Relaxed structures: Pt7Ge

One point defect at a time was put into Pt7Ge: Ge vacancy; Pt vacancy (next to 12 Pt); Ge-on-Pt antisite (next to 12 Pt). The perfect cell has 32 atoms. Its lattice was held, and the atoms relaxed.

Pt7Ge (Fm-3m), relaxed in r2SCAN+rVV10 (our DFT code):
{"group": "Fm-3m", "cell": {"a": 7.846}, "sites": [["Ge", "4b", 0, 0, 0.5], ["Pt", "4a", 0, 0, 0], ["Pt", "24d", 0, 0.25, 0.25]]}

Pt7Ge (Fm-3m), relaxed in rMS-RPBEl (VASP):
{"group": "Fm-3m", "cell": {"a": 7.825}, "sites": [["Ge", "4b", 0, 0, 0.5], ["Pt", "4a", 0, 0, 0], ["Pt", "24d", 0, 0.25, 0.25]]}

Pt7Ge (Fm-3m), relaxed in rev-vdW-DF2 (CP2K):
{"group": "Fm-3m", "cell": {"a": 7.929}, "sites": [["Ge", "4b", 0, 0, 0.5], ["Pt", "4a", 0, 0, 0], ["Pt", "24d", 0, 0.25, 0.25]]}

A neutral Ge vacancy in Pt7Ge (Fm-3m), 32-atom cell, relaxed in r2SCAN (our DFT code):
{"group": "Pm-3m", "cell": {"a": 7.875}, "sites": [["Ge", "3d", 0, 0, 0.5], ["Pt", "1a", 0, 0, 0], ["Pt", "3c", 0, 0.5, 0.5], ["Pt", "12i", 0, 0.2519, 0.2519], ["Pt", "12j", 0.2542, 0.2542, 0.5]]}

A neutral Ge vacancy in Pt7Ge (Fm-3m), 32-atom cell, relaxed in PBEsol (our DFT code):
{"group": "Pm-3m", "cell": {"a": 7.833}, "sites": [["Ge", "3d", 0, 0, 0.5], ["Pt", "1a", 0, 0, 0], ["Pt", "3c", 0, 0.5, 0.5], ["Pt", "12i", 0, 0.2517, 0.2517], ["Pt", "12j", 0.2542, 0.2542, 0.5]]}

A neutral Ge vacancy in Pt7Ge (Fm-3m), 32-atom cell, relaxed in r2SCAN+rVV10 (our DFT code):
{"group": "Pm-3m", "cell": {"a": 7.846}, "sites": [["Ge", "3d", 0, 0, 0.5], ["Pt", "1a", 0, 0, 0], ["Pt", "3c", 0, 0.5, 0.5], ["Pt", "12i", 0, 0.2518, 0.2518], ["Pt", "12j", 0.2543, 0.2543, 0.5]]}

A neutral Ge vacancy in Pt7Ge (Fm-3m), 32-atom cell, relaxed in rMS-RPBEl (VASP):
{"group": "Pm-3m", "cell": {"a": 7.825}, "sites": [["Ge", "3d", 0, 0, 0.5], ["Pt", "1a", 0, 0, 0], ["Pt", "3c", 0, 0.5, 0.5], ["Pt", "12i", 0, 0.2519, 0.2519], ["Pt", "12j", 0.2543, 0.2543, 0.5]]}

A neutral Ge vacancy in Pt7Ge (Fm-3m), 32-atom cell, relaxed in rev-vdW-DF2 (CP2K):
{"group": "Pm-3m", "cell": {"a": 7.929}, "sites": [["Ge", "3d", 0, 0, 0.5], ["Pt", "1a", 0, 0, 0], ["Pt", "3c", 0, 0.5, 0.5], ["Pt", "12i", 0, 0.2518, 0.2518], ["Pt", "12j", 0.2551, 0.2551, 0.5]]}

A neutral Pt vacancy (next to 12 Pt) in Pt7Ge (Fm-3m), 32-atom cell, relaxed in r2SCAN (our DFT code):
{"group": "Pm-3m", "cell": {"a": 7.875}, "sites": [["Ge", "1b", 0.5, 0.5, 0.5], ["Ge", "3d", 0, 0, 0.5], ["Pt", "3c", 0, 0.5, 0.5], ["Pt", "12i", 0, 0.2443, 0.2443], ["Pt", "12j", 0.2475, 0.2475, 0.5]]}

A neutral Pt vacancy (next to 12 Pt) in Pt7Ge (Fm-3m), 32-atom cell, relaxed in PBEsol (our DFT code):
{"group": "Pm-3m", "cell": {"a": 7.833}, "sites": [["Ge", "1b", 0.5, 0.5, 0.5], ["Ge", "3d", 0, 0, 0.5], ["Pt", "3c", 0, 0.5, 0.5], ["Pt", "12i", 0, 0.2448, 0.2448], ["Pt", "12j", 0.2479, 0.2479, 0.5]]}

A neutral Pt vacancy (next to 12 Pt) in Pt7Ge (Fm-3m), 32-atom cell, relaxed in r2SCAN+rVV10 (our DFT code):
{"group": "Pm-3m", "cell": {"a": 7.846}, "sites": [["Ge", "1b", 0.5, 0.5, 0.5], ["Ge", "3d", 0, 0, 0.5], ["Pt", "3c", 0, 0.5, 0.5], ["Pt", "12i", 0, 0.2443, 0.2443], ["Pt", "12j", 0.2476, 0.2476, 0.5]]}

A neutral Pt vacancy (next to 12 Pt) in Pt7Ge (Fm-3m), 32-atom cell, relaxed in rMS-RPBEl (VASP):
{"group": "Pm-3m", "cell": {"a": 7.825}, "sites": [["Ge", "1b", 0.5, 0.5, 0.5], ["Ge", "3d", 0, 0, 0.5], ["Pt", "3c", 0, 0.5, 0.5], ["Pt", "12i", 0, 0.2445, 0.2445], ["Pt", "12j", 0.2477, 0.2477, 0.5]]}

A neutral Pt vacancy (next to 12 Pt) in Pt7Ge (Fm-3m), 32-atom cell, relaxed in rev-vdW-DF2 (CP2K):
{"group": "Pm-3m", "cell": {"a": 7.929}, "sites": [["Ge", "1b", 0.5, 0.5, 0.5], ["Ge", "3d", 0, 0, 0.5], ["Pt", "3c", 0, 0.5, 0.5], ["Pt", "12i", 0, 0.2449, 0.2449], ["Pt", "12j", 0.248, 0.248, 0.5]]}

A neutral Ge-on-Pt antisite (next to 12 Pt) in Pt7Ge (Fm-3m), 32-atom cell, relaxed in r2SCAN (our DFT code):
{"group": "Pm-3m", "cell": {"a": 7.875}, "sites": [["Ge", "1a", 0, 0, 0], ["Ge", "1b", 0.5, 0.5, 0.5], ["Ge", "3d", 0, 0, 0.5], ["Pt", "3c", 0, 0.5, 0.5], ["Pt", "12i", 0, 0.2473, 0.2473], ["Pt", "12j", 0.2491, 0.2491, 0.5]]}

A neutral Ge-on-Pt antisite (next to 12 Pt) in Pt7Ge (Fm-3m), 32-atom cell, relaxed in PBEsol (our DFT code):
{"group": "Pm-3m", "cell": {"a": 7.833}, "sites": [["Ge", "1a", 0, 0, 0], ["Ge", "1b", 0.5, 0.5, 0.5], ["Ge", "3d", 0, 0, 0.5], ["Pt", "3c", 0, 0.5, 0.5], ["Pt", "12i", 0, 0.2476, 0.2476], ["Pt", "12j", 0.2493, 0.2493, 0.5]]}

A neutral Ge-on-Pt antisite (next to 12 Pt) in Pt7Ge (Fm-3m), 32-atom cell, relaxed in r2SCAN+rVV10 (our DFT code):
{"group": "Pm-3m", "cell": {"a": 7.846}, "sites": [["Ge", "1a", 0, 0, 0], ["Ge", "1b", 0.5, 0.5, 0.5], ["Ge", "3d", 0, 0, 0.5], ["Pt", "3c", 0, 0.5, 0.5], ["Pt", "12i", 0, 0.2474, 0.2474], ["Pt", "12j", 0.2491, 0.2491, 0.5]]}

A neutral Ge-on-Pt antisite (next to 12 Pt) in Pt7Ge (Fm-3m), 32-atom cell, relaxed in rMS-RPBEl (VASP):
{"group": "Pm-3m", "cell": {"a": 7.825}, "sites": [["Ge", "1a", 0, 0, 0], ["Ge", "1b", 0.5, 0.5, 0.5], ["Ge", "3d", 0, 0, 0.5], ["Pt", "3c", 0, 0.5, 0.5], ["Pt", "12i", 0, 0.2475, 0.2475], ["Pt", "12j", 0.2492, 0.2492, 0.5]]}

A neutral Ge-on-Pt antisite (next to 12 Pt) in Pt7Ge (Fm-3m), 32-atom cell, relaxed in rev-vdW-DF2 (CP2K):
{"group": "Pm-3m", "cell": {"a": 7.929}, "sites": [["Ge", "1a", 0, 0, 0], ["Ge", "1b", 0.5, 0.5, 0.5], ["Ge", "3d", 0, 0, 0.5], ["Pt", "3c", 0, 0.5, 0.5], ["Pt", "12i", 0, 0.2482, 0.2482], ["Pt", "12j", 0.2494, 0.2494, 0.5]]}
